Relaxed structures: FePt3

Biaxial strain was applied to FePt3 in the (001) plane. Positive strain is tensile. The atoms and the rest of the lattice relaxed, so that the only stress is the imposed one.

FePt3 (Pm-3m), -1.6% biaxial strain in the (001) plane, spin-polarized, not the ground state, relaxed in r2SCAN:
{"group": "P4/mmm", "cell": {"a": 3.827, "c": 3.967}, "sites": [["Fe", "1a", 0, 0, 0], ["Pt", "1c", 0.5, 0.5, 0], ["Pt", "2e", 0, 0.5, 0.5]]}

FePt3 (Pm-3m), -1.6% biaxial strain in the (001) plane, spin-polarized, not the ground state, relaxed in PBEsol:
{"group": "P4/mmm", "cell": {"a": 3.797, "c": 3.929}, "sites": [["Fe", "1a", 0, 0, 0], ["Pt", "1c", 0.5, 0.5, 0], ["Pt", "2e", 0, 0.5, 0.5]]}

FePt3 (Pm-3m), -1.6% biaxial strain in the (001) plane, spin-polarized, not the ground state, relaxed in HSE06:
{"group": "P4/mmm", "cell": {"a": 3.829, "c": 3.964}, "sites": [["Fe", "1a", 0, 0, 0], ["Pt", "1c", 0.5, 0.5, 0], ["Pt", "2e", 0, 0.5, 0.5]]}

FePt3 (Pm-3m), -0.8% biaxial strain in the (001) plane, spin-polarized, not the ground state, relaxed in r2SCAN:
{"group": "P4/mmm", "cell": {"a": 3.858, "c": 3.929}, "sites": [["Fe", "1a", 0, 0, 0], ["Pt", "1c", 0.5, 0.5, 0], ["Pt", "2e", 0, 0.5, 0.5]]}

FePt3 (Pm-3m), -0.8% biaxial strain in the (001) plane, spin-polarized, not the ground state, relaxed in HSE06:
{"group": "P4/mmm", "cell": {"a": 3.86, "c": 3.927}, "sites": [["Fe", "1a", 0, 0, 0], ["Pt", "1c", 0.5, 0.5, 0], ["Pt", "2e", 0, 0.5, 0.5]]}

FePt3 (Pm-3m), +0.8% biaxial strain in the (001) plane, spin-polarized, not the ground state, relaxed in r2SCAN:
{"group": "P4/mmm", "cell": {"a": 3.92, "c": 3.85}, "sites": [["Fe", "1a", 0, 0, 0], ["Pt", "1c", 0.5, 0.5, 0], ["Pt", "2e", 0, 0.5, 0.5]]}

FePt3 (Pm-3m), +0.8% biaxial strain in the (001) plane, spin-polarized, not the ground state, relaxed in PBEsol:
{"group": "P4/mmm", "cell": {"a": 3.889, "c": 3.823}, "sites": [["Fe", "1a", 0, 0, 0], ["Pt", "1c", 0.5, 0.5, 0], ["Pt", "2e", 0, 0.5, 0.5]]}

FePt3 (Pm-3m), +0.8% biaxial strain in the (001) plane, spin-polarized, not the ground state, relaxed in HSE06:
{"group": "P4/mmm", "cell": {"a": 3.923, "c": 3.857}, "sites": [["Fe", "1a", 0, 0, 0], ["Pt", "1c", 0.5, 0.5, 0], ["Pt", "2e", 0, 0.5, 0.5]]}

FePt3 (Pm-3m), +1.6% biaxial strain in the (001) plane, spin-polarized, not the ground state, relaxed in r2SCAN:
{"group": "P4/mmm", "cell": {"a": 3.951, "c": 3.811}, "sites": [["Fe", "1a", 0, 0, 0], ["Pt", "1c", 0.5, 0.5, 0], ["Pt", "2e", 0, 0.5, 0.5]]}

FePt3 (Pm-3m), +1.6% biaxial strain in the (001) plane, spin-polarized, not the ground state, relaxed in PBEsol:
{"group": "P4/mmm", "cell": {"a": 3.92, "c": 3.786}, "sites": [["Fe", "1a", 0, 0, 0], ["Pt", "1c", 0.5, 0.5, 0], ["Pt", "2e", 0, 0.5, 0.5]]}

FePt3 (Pm-3m), +1.6% biaxial strain in the (001) plane, spin-polarized, not the ground state, relaxed in HSE06:
{"group": "P4/mmm", "cell": {"a": 3.954, "c": 3.819}, "sites": [["Fe", "1a", 0, 0, 0], ["Pt", "1c", 0.5, 0.5, 0], ["Pt", "2e", 0, 0.5, 0.5]]}

FePt3 (Pm-3m), +1.6% biaxial strain in the (001) plane, other dimensions held, spin-polarized, not the ground state, relaxed in r2SCAN:
{"group": "P4/mmm", "cell": {"a": 3.951, "c": 3.889}, "sites": [["Fe", "1a", 0, 0, 0], ["Pt", "1c", 0.5, 0.5, 0], ["Pt", "2e", 0, 0.5, 0.5]]}

FePt3 (Pm-3m), +1.6% biaxial strain in the (001) plane, other dimensions held, spin-polarized, not the ground state, relaxed in PBEsol:
{"group": "P4/mmm", "cell": {"a": 3.92, "c": 3.858}, "sites": [["Fe", "1a", 0, 0, 0], ["Pt", "1c", 0.5, 0.5, 0], ["Pt", "2e", 0, 0.5, 0.5]]}

FePt3 (Pm-3m), +1.6% biaxial strain in the (001) plane, other dimensions held, spin-polarized, not the ground state, relaxed in HSE06:
{"group": "P4/mmm", "cell": {"a": 3.954, "c": 3.892}, "sites": [["Fe", "1a", 0, 0, 0], ["Pt", "1c", 0.5, 0.5, 0], ["Pt", "2e", 0, 0.5, 0.5]]}
